Relaxed structures: Hf2PtSe4Te2

In a sheet of Hf2PtSe4Te2, one Te atom in 10 (next to 2 Hf and 1 Pt) was replaced by Sb, I or Bi. All runs used one cell of 45 atoms, in which the atoms and the in-plane lattice relaxed.

A sheet of Hf2PtSe4Te2, relaxed in r2SCAN:
45
Lattice="-11.3737 7.4954 0 -7.6096 -11.2977 0 0 0 16.5536" pbc="T T F"
Te -13.242 -4.607 6.523
Te -3.374 -4.585 6.523
Te -13.995 -0.848 6.523
Te -4.127 -0.827 6.523
Te -4.879 2.932 6.523
Te -6.393 -7.145 6.597
Te -17.014 -3.408 6.597
Te -7.146 -3.386 6.597
Te -7.899 0.373 6.597
Te -8.651 4.131 6.597
Se -8.981 -9.618 6.793
Se -9.734 -5.859 6.793
Se -10.486 -2.1 6.793
Se -11.239 1.658 6.793
Se -11.992 5.417 6.793
Pt -8.481 -7.563 8.222
Pt -9.234 -3.804 8.222
Pt -9.987 -0.046 8.222
Pt -0.118 -0.024 8.222
Pt -10.739 3.713 8.222
Hf -11.712 -6.255 8.441
Hf -15.361 -5.031 8.359
Hf -5.493 -5.01 8.359
Hf -12.465 -2.497 8.441
Hf -2.597 -2.475 8.441
Hf -16.114 -1.273 8.359
Hf -6.245 -1.251 8.359
Hf -13.218 1.262 8.441
Hf -3.35 1.284 8.441
Hf -6.998 2.508 8.359
Se -7.116 -9.244 9.562
Se -7.868 -5.485 9.562
Se -8.621 -1.727 9.562
Se -9.374 2.032 9.562
Se -10.127 5.79 9.562
Se -14.028 -6.719 9.874
Se -14.781 -2.961 9.874
Se -4.913 -2.939 9.874
Se -15.534 0.798 9.874
Se -5.666 0.82 9.874
Se -10.437 -7.955 9.963
Se -11.19 -4.196 9.963
Se -11.943 -0.437 9.963
Se -2.075 -0.416 9.963
Se -12.696 3.321 9.963

A sheet of Hf2PtSe4Te2, relaxed in PBEsol:
45
Lattice="-11.0788 7.4172 0 -7.3675 -11.1119 0 0 0 16.5536" pbc="T T F"
Te -12.844 -4.5 6.495
Te -3.25 -4.505 6.495
Te -13.587 -0.794 6.495
Te -3.992 -0.8 6.495
Te -4.734 2.906 6.495
Te -6.192 -7.022 6.626
Te -16.529 -3.311 6.626
Te -6.934 -3.316 6.626
Te -7.677 0.39 6.626
Te -8.419 4.095 6.626
Se -8.727 -9.457 6.71
Se -9.47 -5.751 6.71
Se -10.212 -2.045 6.71
Se -10.954 1.66 6.71
Se -11.696 5.366 6.71
Pt -8.316 -7.447 8.207
Pt -9.058 -3.741 8.207
Pt -9.8 -0.036 8.207
Pt -0.206 -0.041 8.207
Pt -10.542 3.67 8.207
Hf -11.307 -6.119 8.448
Hf -14.848 -4.901 8.373
Hf -5.254 -4.907 8.373
Hf -12.049 -2.413 8.448
Hf -2.454 -2.419 8.448
Hf -15.591 -1.195 8.373
Hf -5.996 -1.201 8.373
Hf -12.791 1.293 8.448
Hf -3.197 1.287 8.448
Hf -6.739 2.505 8.373
Se -6.921 -9.095 9.518
Se -7.663 -5.389 9.518
Se -8.405 -1.684 9.518
Se -9.147 2.022 9.518
Se -9.89 5.728 9.518
Se -13.609 -6.58 9.928
Se -14.351 -2.874 9.928
Se -4.757 -2.88 9.928
Se -15.093 0.831 9.928
Se -5.499 0.826 9.928
Se -10.155 -7.816 10.029
Se -10.898 -4.11 10.029
Se -11.64 -0.404 10.029
Se -2.045 -0.41 10.029
Se -12.382 3.302 10.029

Sb substituting for Te (next to 2 Hf and 1 Pt) in a sheet of Hf2PtSe4Te2, 1 in 10, relaxed in r2SCAN:
45
Lattice="-11.3832 7.3782 0 -7.6635 -11.1931 0 0 0 16.5536" pbc="T T F"
Te -3.414 -4.544 6.512
Sb -17.06 -3.417 6.543
Te -4.159 -0.833 6.506
Te -4.901 2.878 6.512
Te -6.407 -7.204 6.606
Te -13.352 -4.591 6.552
Te -7.176 -3.409 6.562
Te -14.09 -0.905 6.552
Te -7.935 0.383 6.562
Te -8.687 4.18 6.606
Se -10.519 -2.107 6.749
Se -9.032 -9.559 6.772
Se -9.774 -5.84 6.759
Se -11.269 1.625 6.759
Se -12.017 5.343 6.772
Pt -8.523 -7.521 8.208
Pt -9.267 -3.797 8.192
Pt -10.014 -0.065 8.192
Pt -0.127 -0.025 8.212
Pt -10.763 3.658 8.208
Hf -6.283 -1.258 8.344
Hf -11.752 -6.221 8.412
Hf -5.511 -4.989 8.363
Hf -12.47 -2.498 8.419
Hf -2.606 -2.426 8.444
Hf -13.242 1.215 8.412
Hf -3.339 1.236 8.444
Hf -7.008 2.482 8.363
Hf -15.416 -4.979 8.489
Hf -16.144 -1.342 8.489
Se -7.898 -5.454 9.546
Se -8.649 -1.732 9.544
Se -9.389 1.991 9.546
Se -7.174 -9.184 9.578
Se -10.158 5.713 9.578
Se -14.043 -6.695 9.908
Se -4.947 -2.928 9.861
Se -15.538 0.77 9.908
Se -5.693 0.797 9.861
Se -10.479 -7.895 9.955
Se -11.204 -4.184 9.951
Se -14.748 -2.954 9.985
Se -11.952 -0.454 9.951
Se -2.187 -0.438 10.031
Se -12.711 3.251 9.955

Sb substituting for Te (next to 2 Hf and 1 Pt) in a sheet of Hf2PtSe4Te2, 1 in 10, relaxed in PBEsol:
45
Lattice="-11.0983 7.2838 0 -7.4369 -10.9963 0 0 0 16.5536" pbc="T T F"
Te -12.989 -4.486 6.546
Te -3.301 -4.463 6.481
Te -13.715 -0.863 6.546
Te -4.037 -0.809 6.466
Te -4.766 2.848 6.481
Te -6.205 -7.1 6.633
Sb -16.598 -3.324 6.594
Te -6.977 -3.346 6.578
Te -7.728 0.401 6.578
Te -8.461 4.162 6.633
Se -8.791 -9.39 6.687
Se -9.521 -5.73 6.674
Se -10.26 -2.055 6.669
Se -10.994 1.622 6.674
Se -11.729 5.28 6.687
Pt -8.364 -7.4 8.189
Pt -9.099 -3.734 8.174
Pt -9.835 -0.058 8.174
Pt -0.237 -0.048 8.211
Pt -10.569 3.608 8.189
Hf -6.054 -1.213 8.345
Hf -11.365 -6.086 8.413
Hf -5.3 -4.886 8.373
Hf -12.076 -2.419 8.429
Hf -2.48 -2.377 8.432
Hf -12.832 1.239 8.413
Hf -3.204 1.238 8.432
Hf -6.773 2.468 8.373
Hf -14.927 -4.86 8.534
Hf -15.648 -1.264 8.534
Se -6.995 -9.029 9.545
Se -7.706 -5.355 9.508
Se -8.443 -1.691 9.503
Se -9.174 1.974 9.508
Se -9.933 5.639 9.545
Se -4.788 -2.863 9.903
Se -5.521 0.798 9.903
Se -10.206 -7.755 10.011
Se -13.628 -6.568 9.969
Se -10.918 -4.1 10.013
Se -11.655 -0.421 10.013
Se -15.106 0.812 9.969
Se -12.405 3.226 10.011
Se -14.325 -2.869 10.058
Se -2.14 -0.429 10.069

Sb substituting for Te (next to 2 Hf and 1 Pt) in a sheet of Hf2PtSe4Te2, 1 in 10, relaxed in HSE06:
45
Lattice="-11.3424 7.3747 0 -7.6272 -11.1742 0 0 0 16.5536" pbc="T T F"
Te -13.291 -4.578 6.547
Te -3.392 -4.532 6.513
Sb -17.002 -3.405 6.545
Te -14.028 -0.894 6.547
Te -4.135 -0.828 6.509
Te -4.876 2.876 6.513
Te -6.391 -7.18 6.611
Te -7.156 -3.398 6.574
Te -7.912 0.38 6.574
Te -8.663 4.165 6.611
Se -10.467 -2.096 6.749
Se -8.978 -9.536 6.77
Se -9.721 -5.822 6.758
Se -11.214 1.629 6.758
Se -11.958 5.343 6.77
Pt -8.494 -7.507 8.208
Pt -9.237 -3.787 8.194
Pt -9.983 -0.062 8.194
Pt -0.147 -0.029 8.22
Pt -10.73 3.657 8.208
Hf -6.249 -1.252 8.348
Hf -11.693 -6.205 8.409
Hf -5.48 -4.98 8.362
Hf -12.413 -2.486 8.415
Hf -2.578 -2.418 8.443
Hf -13.181 1.223 8.409
Hf -3.311 1.239 8.443
Hf -6.975 2.486 8.362
Hf -15.353 -4.961 8.473
Hf -16.08 -1.334 8.473
Se -7.879 -5.444 9.531
Se -8.628 -1.728 9.532
Se -9.368 1.989 9.531
Se -7.157 -9.168 9.563
Se -10.136 5.704 9.563
Se -13.987 -6.676 9.913
Se -4.924 -2.922 9.872
Se -15.479 0.774 9.913
Se -5.67 0.801 9.872
Se -10.428 -7.876 9.962
Se -11.158 -4.171 9.957
Se -14.696 -2.944 9.988
Se -11.903 -0.448 9.957
Se -2.177 -0.436 10.043
Se -12.656 3.252 9.962

I substituting for Te (next to 2 Hf and 1 Pt) in a sheet of Hf2PtSe4Te2, 1 in 10, relaxed in r2SCAN:
45
Lattice="-11.3992 7.363 0 -7.684 -11.1853 0 0 0 16.5536" pbc="T T F"
I -16.739 -3.353 6.155
Te -6.495 -7.033 6.532
Te -13.252 -4.658 6.47
Te -14.023 -0.805 6.47
Te -8.703 3.989 6.532
Te -3.426 -4.471 6.566
Te -7.169 -3.336 6.628
Te -4.194 -0.84 6.617
Te -7.901 0.317 6.628
Te -4.883 2.807 6.566
Se -10.52 -2.107 6.736
Se -9.062 -9.602 6.844
Se -9.783 -5.833 6.756
Se -11.275 1.615 6.756
Se -12.061 5.371 6.844
Pt -8.532 -7.508 8.203
Hf -15.508 -5.043 8.231
Pt -9.286 -3.792 8.198
Hf -16.254 -1.319 8.231
Pt -10.03 -0.077 8.198
Pt -10.766 3.643 8.203
Hf -12.534 -2.51 8.334
Hf -11.733 -6.235 8.42
Hf -5.511 -4.956 8.409
Pt -0.478 -0.096 8.446
Hf -13.229 1.235 8.42
Hf -6.995 2.451 8.409
Hf -6.271 -1.256 8.513
Hf -2.554 -2.357 8.577
Hf -3.265 1.191 8.577
Se -7.157 -9.208 9.512
Se -10.152 5.742 9.512
Se -7.913 -5.441 9.553
Se -8.698 -1.742 9.575
Se -9.398 1.974 9.553
Se -14.879 -2.98 9.714
Se -14.124 -6.606 9.812
Se -15.579 0.657 9.812
Se -11.262 -4.166 9.928
Se -11.998 -0.493 9.928
Se -10.451 -7.871 10.005
Se -4.966 -2.963 9.976
Se -5.724 0.822 9.976
Se -12.676 3.239 10.005
Se -2.418 -0.484 10.337

I substituting for Te (next to 2 Hf and 1 Pt) in a sheet of Hf2PtSe4Te2, 1 in 10, relaxed in PBEsol:
45
Lattice="-11.1321 7.2755 0 -7.4713 -11.0017 0 0 0 16.5536" pbc="T T F"
I -16.335 -3.272 6.201
Te -12.893 -4.556 6.447
Te -13.653 -0.761 6.447
Te -3.319 -4.399 6.538
Te -4.757 2.781 6.538
Te -6.319 -6.904 6.559
Te -6.977 -3.266 6.649
Se -10.263 -2.056 6.649
Te -4.1 -0.821 6.592
Te -7.697 0.327 6.649
Te -8.49 3.938 6.559
Se -9.544 -5.73 6.679
Se -11.014 1.612 6.679
Se -8.835 -9.46 6.8
Se -11.797 5.328 6.8
Pt -8.381 -7.388 8.192
Hf -15.043 -4.912 8.24
Pt -9.125 -3.73 8.177
Hf -15.775 -1.261 8.24
Pt -9.858 -0.072 8.177
Pt -10.579 3.59 8.192
Hf -12.153 -2.434 8.329
Hf -11.374 -6.103 8.422
Hf -5.306 -4.869 8.426
Hf -12.847 1.251 8.422
Hf -6.772 2.45 8.426
Hf -6.068 -1.215 8.531
Pt -0.544 -0.109 8.455
Hf -2.489 -2.342 8.574
Hf -3.199 1.203 8.574
Se -6.976 -9.053 9.478
Se -7.733 -5.343 9.522
Se -8.51 -1.705 9.544
Se -9.194 1.953 9.522
Se -9.925 5.668 9.478
Se -14.474 -2.899 9.765
Se -13.732 -6.467 9.859
Se -15.164 0.68 9.859
Se -10.992 -4.079 9.98
Se -4.832 -2.91 10.033
Se -11.715 -0.469 9.98
Se -5.581 0.825 10.033
Se -10.198 -7.735 10.057
Se -12.39 3.21 10.057
Se -2.348 -0.47 10.34

I substituting for Te (next to 2 Hf and 1 Pt) in a sheet of Hf2PtSe4Te2, 1 in 10, relaxed in HSE06:
45
Lattice="-11.3605 7.3386 0 -7.6577 -11.1479 0 0 0 16.5536" pbc="T T F"
I -16.671 -3.339 6.143
Te -6.492 -7.012 6.539
Te -13.201 -4.643 6.46
Te -13.971 -0.799 6.46
Te -8.692 3.971 6.539
Te -3.416 -4.452 6.567
Te -7.156 -3.324 6.641
Te -4.184 -0.838 6.621
Te -7.884 0.311 6.641
Te -4.867 2.793 6.567
Se -10.472 -2.098 6.728
Se -9.031 -9.565 6.847
Se -9.743 -5.809 6.752
Se -11.228 1.608 6.752
Se -12.018 5.348 6.847
Pt -8.516 -7.483 8.206
Hf -15.446 -5.02 8.218
Pt -9.265 -3.779 8.198
Hf -16.188 -1.316 8.218
Pt -10.006 -0.081 8.198
Pt -10.741 3.626 8.206
Hf -12.477 -2.499 8.325
Hf -11.682 -6.215 8.418
Hf -5.495 -4.945 8.412
Pt -0.452 -0.091 8.433
Hf -13.175 1.236 8.418
Hf -6.975 2.448 8.412
Hf -6.248 -1.251 8.525
Hf -2.544 -2.351 8.579
Hf -3.253 1.19 8.579
Se -7.139 -9.17 9.496
Se -7.904 -5.424 9.543
Se -9.384 1.961 9.543
Se -10.12 5.713 9.496
Se -8.686 -1.74 9.566
Se -14.828 -2.97 9.72
Se -14.074 -6.578 9.821
Se -15.521 0.65 9.821
Se -11.218 -4.148 9.932
Se -11.95 -0.492 9.932
Se -10.405 -7.84 10.015
Se -4.949 -2.961 9.993
Se -5.707 0.827 9.993
Se -12.622 3.228 10.015
Se -2.404 -0.481 10.334

Bi substituting for Te (next to 2 Hf and 1 Pt) in a sheet of Hf2PtSe4Te2, 1 in 10, relaxed in r2SCAN:
45
Lattice="-11.3894 7.3792 0 -7.6688 -11.1965 0 0 0 16.5536" pbc="T T F"
Te -3.413 -4.544 6.513
Bi -17.063 -3.418 6.453
Te -4.161 -0.834 6.507
Te -4.899 2.879 6.513
Te -6.405 -7.228 6.611
Te -13.363 -4.591 6.567
Te -7.183 -3.416 6.555
Te -14.1 -0.91 6.567
Te -7.945 0.385 6.555
Te -8.694 4.204 6.611
Se -10.524 -2.108 6.749
Se -9.049 -9.566 6.772
Se -9.779 -5.842 6.757
Se -11.275 1.625 6.757
Se -12.035 5.343 6.772
Pt -8.528 -7.528 8.203
Pt -9.271 -3.8 8.191
Pt -10.02 -0.064 8.191
Pt -0.161 -0.032 8.218
Pt -10.769 3.663 8.203
Hf -6.296 -1.261 8.334
Hf -11.751 -6.232 8.411
Hf -5.515 -4.983 8.354
Hf -12.465 -2.497 8.426
Hf -13.245 1.225 8.411
Hf -7.009 2.475 8.354
Hf -15.403 -4.997 8.523
Hf -2.614 -2.419 8.451
Hf -16.139 -1.321 8.523
Hf -3.344 1.225 8.451
Se -7.9 -5.459 9.537
Se -8.656 -1.734 9.544
Se -9.393 1.996 9.537
Se -7.177 -9.198 9.568
Se -10.166 5.724 9.568
Se -14.041 -6.714 9.918
Se -4.958 -2.929 9.857
Se -15.543 0.788 9.918
Se -5.703 0.794 9.857
Se -10.477 -7.902 9.954
Se -11.207 -4.191 9.952
Se -14.756 -2.956 9.998
Se -11.956 -0.449 9.952
Se -12.712 3.257 9.954
Se -2.215 -0.444 10.054

Bi substituting for Te (next to 2 Hf and 1 Pt) in a sheet of Hf2PtSe4Te2, 1 in 10, relaxed in PBEsol:
45
Lattice="-11.1043 7.2849 0 -7.442 -10.9996 0 0 0 16.5536" pbc="T T F"
Te -3.299 -4.463 6.48
Bi -16.595 -3.324 6.504
Te -4.042 -0.81 6.464
Te -4.763 2.848 6.48
Te -6.202 -7.121 6.637
Te -13 -4.485 6.562
Te -6.986 -3.352 6.572
Te -13.725 -0.868 6.562
Te -7.738 0.403 6.572
Te -8.466 4.183 6.637
Se -8.808 -9.398 6.686
Se -9.528 -5.732 6.672
Se -10.267 -2.056 6.672
Se -11.001 1.621 6.672
Se -11.748 5.281 6.686
Pt -8.368 -7.406 8.184
Pt -9.104 -3.737 8.174
Pt -9.841 -0.057 8.174
Pt -0.269 -0.054 8.216
Pt -10.575 3.612 8.184
Hf -6.065 -1.215 8.336
Hf -11.365 -6.096 8.414
Hf -5.303 -4.88 8.363
Hf -12.074 -2.418 8.438
Hf -2.489 -2.372 8.437
Hf -12.836 1.248 8.414
Hf -3.211 1.23 8.437
Hf -6.773 2.461 8.363
Hf -14.919 -4.879 8.568
Hf -15.647 -1.243 8.568
Se -6.997 -9.042 9.537
Se -7.706 -5.36 9.5
Se -8.45 -1.692 9.504
Se -9.177 1.979 9.5
Se -9.94 5.65 9.537
Se -4.796 -2.863 9.9
Se -5.529 0.795 9.9
Se -10.203 -7.762 10.011
Se -13.624 -6.589 9.978
Se -10.921 -4.107 10.015
Se -11.66 -0.415 10.015
Se -15.111 0.833 9.978
Se -12.405 3.233 10.011
Se -14.333 -2.871 10.07
Se -2.158 -0.432 10.085

Bi substituting for Te (next to 2 Hf and 1 Pt) in a sheet of Hf2PtSe4Te2, 1 in 10, relaxed in HSE06:
45
Lattice="-11.347 7.3376 0 -7.6457 -11.1417 0 0 0 16.5536" pbc="T T F"
Te -3.399 -4.52 6.505
Bi -17.029 -3.411 6.459
Te -4.141 -0.829 6.5
Te -4.878 2.863 6.505
Te -6.391 -7.218 6.612
Te -13.318 -4.573 6.562
Te -7.17 -3.409 6.556
Te -14.052 -0.909 6.562
Te -7.93 0.384 6.556
Te -8.678 4.2 6.612
Se -10.479 -2.099 6.749
Se -9.022 -9.512 6.77
Se -9.735 -5.812 6.76
Se -11.223 1.614 6.76
Se -11.99 5.304 6.77
Pt -8.505 -7.498 8.2
Pt -9.245 -3.78 8.192
Pt -9.988 -0.072 8.192
Pt -0.181 -0.036 8.221
Pt -10.737 3.644 8.2
Hf -5.489 -4.96 8.344
Hf -6.272 -1.256 8.327
Hf -6.976 2.463 8.344
Hf -11.711 -6.212 8.411
Hf -12.419 -2.487 8.425
Hf -13.2 1.222 8.411
Hf -15.333 -4.973 8.522
Hf -2.612 -2.406 8.451
Hf -16.066 -1.316 8.522
Hf -3.337 1.214 8.451
Se -7.17 -9.149 9.55
Se -7.887 -5.44 9.518
Se -8.636 -1.73 9.535
Se -9.373 1.983 9.518
Se -10.141 5.682 9.55
Se -13.987 -6.68 9.937
Se -4.937 -2.92 9.868
Se -15.481 0.778 9.937
Se -5.68 0.794 9.868
Se -10.428 -7.863 9.963
Se -11.158 -4.171 9.959
Se -14.704 -2.945 10.024
Se -11.903 -0.448 9.959
Se -12.652 3.24 9.963
Se -2.196 -0.44 10.063
